Computed properties of PbTiO2Te (P4mm)

This crystal was modelled from PbTiO2S (P4mm; itself made from PbTiO3 by substitution) by replacing S by Te.

How was it computed?
We optimised the atoms and lattice with plane-wave PBEsol in GPAW, keeping the symmetry. We then ran G0W0@PBE (VASP) on the result. For comparison we relaxed it with the machine-learned potential SevenNet-l3i5.

Computing times, on virtual CPUs of a shared server
Method | k-points | One run
PBEsol (GPAW) | 7×7×5 | 94 s on 2 CPUs
mBJ (VASP) | 7×7×5 | not given
HSE06 (VASP) | 4×4×3 | not given
G0W0@PBE (VASP) | 3×3×2 | not given
SevenNet-l3i5 | n/a | under 1 s on 1 CPU
One run is the wall time to compute the 5-atom cell from scratch, at fixed geometry with those k-points, plus any analysis of its bands, orbitals and charges, which differs between methods.

The G0W0@PBE k-mesh misses a band edge, which was reached by a step of 0.19 eV along the PBEsol bands. Spin-orbit coupling is left out of the properties listed below, though the crystal holds Pb and Te. In PBEsol, the conduction edge lies off the points of symmetry and was only roughly located, which at times puts the electron mass 10% or more off.

Where are the atoms?
The crystal is tetragonal (P4mm). Its primitive cell in JSON:
{"lattice_angstrom": [[3.8702, 0.0, 0.0], [0.0, 3.8702, 0.0], [0.0, 0.0, 6.3755]], "species": ["O", "O", "Te", "Ti", "Pb"], "fractional": [[0.0, 0.5, 0.4858], [0.5, 0.0, 0.4858], [0.5, 0.5, 0.9519], [0.5, 0.5, 0.5444], [0.0, 0.0, 0.2224]]}

What does the calculation predict?
Property | Method and value
Band gap (eV) | PBEsol gives 0.33, G0W0@PBE gives 1.26
Formation energy (eV/atom) | PBEsol gives −1.641, SevenNet-l3i5 gives −1.659
Volume per atom (Å³) | PBEsol gives 19.10, SevenNet-l3i5 gives 20.07
Bulk modulus (GPa) | SevenNet-l3i5 gives 68
Harmonic-mean electron mass (m_e) | PBEsol gives 0.584

In PBEsol the gap is indirect; the valence edge is mainly Te p and Ti d; the conduction edge is mainly Ti d.

What is known of its stability?
At 0 K, SevenNet-l3i5 finds no imaginary vibration in a supercell of 40 atoms.